Relaxed structures: CsPbBr3

In CsPbBr3, every Pb atom was replaced by Sr, Sn or Ba. Each began in the structure of CsPbBr3, and the atoms and the lattice relaxed within its symmetry.

CsPbBr3 (Pnma), relaxed in LAK (VASP):
{"group": "Pnma", "cell": {"a": 9.819, "b": 4.662, "c": 16.895}, "sites": [["Br", "4c", 0.0286, 0.25, 0.8859], ["Br", "4c", 0.1608, 0.25, 0.4984], ["Br", "4c", 0.1937, 0.75, 0.7139], ["Cs", "4c", 0.0902, 0.75, 0.3282], ["Pb", "4c", 0.1664, 0.25, 0.0636]]}

CsPbBr3 (Pnma), relaxed in LDA (SIESTA):
{"group": "Pnma", "cell": {"a": 9.414, "b": 4.493, "c": 16.259}, "sites": [["Br", "4c", 0.0345, 0.25, 0.8847], ["Br", "4c", 0.1557, 0.25, 0.4986], ["Br", "4c", 0.1927, 0.75, 0.7179], ["Cs", "4c", 0.0873, 0.75, 0.3281], ["Pb", "4c", 0.1641, 0.25, 0.0629]]}

CsSrBr3 (Pnma), relaxed in r2SCAN (VASP):
{"group": "Pnma", "cell": {"a": 9.877, "b": 4.669, "c": 17.037}, "sites": [["Br", "4c", 0.0225, 0.25, 0.8978], ["Br", "4c", 0.1633, 0.25, 0.4933], ["Br", "4c", 0.196, 0.75, 0.7146], ["Cs", "4c", 0.0852, 0.75, 0.3238], ["Sr", "4c", 0.1718, 0.25, 0.0586]]}

CsSrBr3 (Pnma), relaxed in PBEsol (VASP):
{"group": "Pnma", "cell": {"a": 9.671, "b": 4.619, "c": 16.796}, "sites": [["Br", "4c", 0.0236, 0.25, 0.8971], ["Br", "4c", 0.1616, 0.25, 0.4931], ["Br", "4c", 0.194, 0.75, 0.716], ["Cs", "4c", 0.0862, 0.75, 0.3238], ["Sr", "4c", 0.1722, 0.25, 0.0592]]}

CsSrBr3 (Pnma), relaxed in LAK (VASP):
{"group": "Pnma", "cell": {"a": 9.808, "b": 4.685, "c": 16.901}, "sites": [["Br", "4c", 0.0247, 0.25, 0.896], ["Br", "4c", 0.1611, 0.25, 0.494], ["Br", "4c", 0.1921, 0.75, 0.7173], ["Cs", "4c", 0.0876, 0.75, 0.3248], ["Sr", "4c", 0.172, 0.25, 0.0602]]}

CsSrBr3 (Pnma), relaxed in LDA (SIESTA):
{"group": "Pnma", "cell": {"a": 9.34, "b": 4.569, "c": 16.255}, "sites": [["Br", "4c", 0.0295, 0.25, 0.8936], ["Br", "4c", 0.1584, 0.25, 0.4951], ["Br", "4c", 0.1881, 0.75, 0.7218], ["Cs", "4c", 0.0879, 0.75, 0.3261], ["Sr", "4c", 0.1708, 0.25, 0.0629]]}

CsSnBr3 (Pnma), relaxed in r2SCAN (VASP):
{"group": "Pnma", "cell": {"a": 9.661, "b": 4.508, "c": 17.173}, "sites": [["Br", "4c", 0.0291, 0.25, 0.8657], ["Br", "4c", 0.1811, 0.25, 0.5062], ["Br", "4c", 0.2105, 0.75, 0.7004], ["Cs", "4c", 0.0905, 0.75, 0.3382], ["Sn", "4c", 0.1398, 0.25, 0.0681]]}

CsSnBr3 (Pnma), relaxed in PBEsol (VASP):
{"group": "Pnma", "cell": {"a": 9.622, "b": 4.474, "c": 16.633}, "sites": [["Br", "4c", 0.0284, 0.25, 0.8799], ["Br", "4c", 0.1669, 0.25, 0.5027], ["Br", "4c", 0.2035, 0.75, 0.7063], ["Cs", "4c", 0.0889, 0.75, 0.3311], ["Sn", "4c", 0.1561, 0.25, 0.0624]]}

CsSnBr3 (Pnma), relaxed in LAK (VASP):
{"group": "Pnma", "cell": {"a": 9.719, "b": 4.592, "c": 17.073}, "sites": [["Br", "4c", 0.0258, 0.25, 0.8681], ["Br", "4c", 0.1706, 0.25, 0.5044], ["Br", "4c", 0.2017, 0.75, 0.7045], ["Cs", "4c", 0.0947, 0.75, 0.3366], ["Sn", "4c", 0.1512, 0.25, 0.069]]}

CsSnBr3 (Pnma), relaxed in LDA (SIESTA):
{"group": "Pnma", "cell": {"a": 9.387, "b": 4.413, "c": 16.252}, "sites": [["Br", "4c", 0.0337, 0.25, 0.879], ["Br", "4c", 0.1603, 0.25, 0.5016], ["Br", "4c", 0.1991, 0.75, 0.7113], ["Cs", "4c", 0.0882, 0.75, 0.3303], ["Sn", "4c", 0.1575, 0.25, 0.0625]]}

CsBaBr3 (Pnma), relaxed in r2SCAN (VASP):
{"group": "Pnma", "cell": {"a": 8.658, "b": 5.01, "c": 19.262}, "sites": [["Ba", "4c", 0.2371, 0.25, 0.0434], ["Br", "4c", 0.0121, 0.75, 0.0897], ["Br", "4c", 0.1311, 0.25, 0.4503], ["Br", "4c", 0.1658, 0.75, 0.7024], ["Cs", "4c", 0.1402, 0.75, 0.3006]]}

CsBaBr3 (Pnma), relaxed in PBEsol (VASP):
{"group": "Pnma", "cell": {"a": 8.474, "b": 4.919, "c": 19.154}, "sites": [["Ba", "4c", 0.2383, 0.25, 0.0435], ["Br", "4c", 0.0115, 0.75, 0.0885], ["Br", "4c", 0.131, 0.25, 0.4498], ["Br", "4c", 0.1648, 0.75, 0.7017], ["Cs", "4c", 0.1439, 0.75, 0.3016]]}

CsBaBr3 (Pnma), relaxed in LAK (VASP):
{"group": "Pnma", "cell": {"a": 8.702, "b": 5.046, "c": 18.977}, "sites": [["Ba", "4c", 0.2357, 0.25, 0.0442], ["Br", "4c", 0.0111, 0.75, 0.0932], ["Br", "4c", 0.1318, 0.25, 0.4497], ["Br", "4c", 0.1633, 0.75, 0.7056], ["Cs", "4c", 0.1371, 0.75, 0.2997]]}

CsBaBr3 (Pnma), relaxed in LDA (SIESTA):
{"group": "Pnma", "cell": {"a": 8.314, "b": 4.92, "c": 18.171}, "sites": [["Ba", "4c", 0.2356, 0.25, 0.0453], ["Br", "4c", 0.0111, 0.75, 0.0951], ["Br", "4c", 0.1324, 0.25, 0.4489], ["Br", "4c", 0.1623, 0.75, 0.7092], ["Cs", "4c", 0.1341, 0.75, 0.3003]]}

CsBaBr3 (Pnma), held on the lattice of CsPbBr3, relaxed in r2SCAN (VASP):
{"group": "Pnma", "cell": {"a": 9.85, "b": 4.611, "c": 16.949}, "sites": [["Ba", "4c", 0.1969, 0.25, 0.0544], ["Br", "4c", 0.0131, 0.25, 0.8948], ["Br", "4c", 0.1435, 0.25, 0.4696], ["Br", "4c", 0.1646, 0.75, 0.7181], ["Cs", "4c", 0.1093, 0.75, 0.31]]}

CsBaBr3 (Pnma), held on the lattice of CsPbBr3, relaxed in PBEsol (VASP):
{"group": "Pnma", "cell": {"a": 9.686, "b": 4.546, "c": 16.678}, "sites": [["Ba", "4c", 0.1976, 0.25, 0.0549], ["Br", "4c", 0.0137, 0.25, 0.8947], ["Br", "4c", 0.1423, 0.25, 0.469], ["Br", "4c", 0.1631, 0.75, 0.7194], ["Cs", "4c", 0.11, 0.75, 0.3098]]}

CsBaBr3 (Pnma), held on the lattice of CsPbBr3, relaxed in LAK (VASP):
{"group": "Pnma", "cell": {"a": 9.815, "b": 4.663, "c": 16.899}, "sites": [["Ba", "4c", 0.1978, 0.25, 0.0557], ["Br", "4c", 0.0142, 0.25, 0.8935], ["Br", "4c", 0.1416, 0.25, 0.4702], ["Br", "4c", 0.1608, 0.75, 0.7204], ["Cs", "4c", 0.1117, 0.75, 0.3108]]}

CsBaBr3 (Pnma), held on the lattice of CsPbBr3, relaxed in LDA (SIESTA):
{"group": "Pnma", "cell": {"a": 9.414, "b": 4.493, "c": 16.261}, "sites": [["Ba", "4c", 0.2009, 0.25, 0.0578], ["Br", "4c", 0.017, 0.25, 0.8932], ["Br", "4c", 0.1369, 0.25, 0.4685], ["Br", "4c", 0.1556, 0.75, 0.7249], ["Cs", "4c", 0.1137, 0.75, 0.3105]]}
